Relaxed structures: Co2PtPd

One point defect at a time was put into Co2PtPd: Pd vacancy; Pd-on-Pt antisite. The perfect cell has 32 atoms. Its lattice was held, and the atoms relaxed.

A neutral Pd vacancy in Co2PtPd (Cmmm), 32-atom cell, spin-polarized, relaxed in PBE (VASP):
{"group": "Fmmm", "cell": {"a": 10.72, "b": 10.73, "c": 14.897}, "sites": [["Co", "32p", 0.1213, 0.1221, 0.3768], ["Co", "32p", 0.1247, 0.124, 0.1245], ["Pd", "4a", 0, 0, 0], ["Pd", "8c", 0, 0.25, 0.25], ["Pd", "8f", 0.25, 0.25, 0.25], ["Pd", "8g", 0.2428, 0, 0.5], ["Pt", "8d", 0.25, 0, 0.25], ["Pt", "8e", 0.25, 0.25, 0], ["Pt", "8h", 0, 0.2443, 0.5], ["Pt", "8i", 0, 0, 0.2502]]}

A neutral Pd-on-Pt antisite in Co2PtPd (Cmmm), 32-atom cell, spin-polarized, relaxed in PBE (VASP):
{"group": "Fmmm", "cell": {"a": 10.72, "b": 10.73, "c": 14.897}, "sites": [["Co", "32p", 0.1249, 0.125, 0.125], ["Co", "32p", 0.1257, 0.1254, 0.3749], ["Pd", "4b", 0, 0, 0.5], ["Pd", "8d", 0.25, 0, 0.25], ["Pd", "8e", 0.25, 0.25, 0], ["Pd", "8h", 0, 0.2494, 0.5], ["Pd", "8i", 0, 0, 0.2507], ["Pt", "4a", 0, 0, 0], ["Pt", "8c", 0, 0.25, 0.25], ["Pt", "8f", 0.25, 0.25, 0.25], ["Pt", "8g", 0.2494, 0, 0.5]]}
